Relaxed structures: ScGe2SbTe5

In ScGe2SbTe5, every Te atom was replaced by S or Se. Each began in the structure of ScGe2SbTe5, and the atoms and the lattice relaxed within its symmetry.

ScGe2SbSe5 (P3m1), relaxed in rVV10:
{"group": "P3m1", "cell": {"a": 4.022, "c": 16.151}, "sites": [["Ge", "1b", "1/3", "2/3", 0.1041], ["Ge", "1c", "2/3", "1/3", 0.8959], ["Sb", "1a", 0, 0, 0.3286], ["Sc", "1a", 0, 0, 0.6783], ["Se", "1a", 0, 0, 0.9918], ["Se", "1b", "1/3", "2/3", 0.4254], ["Se", "1b", "1/3", "2/3", 0.782], ["Se", "1c", "2/3", "1/3", 0.199], ["Se", "1c", "2/3", "1/3", 0.595]]}
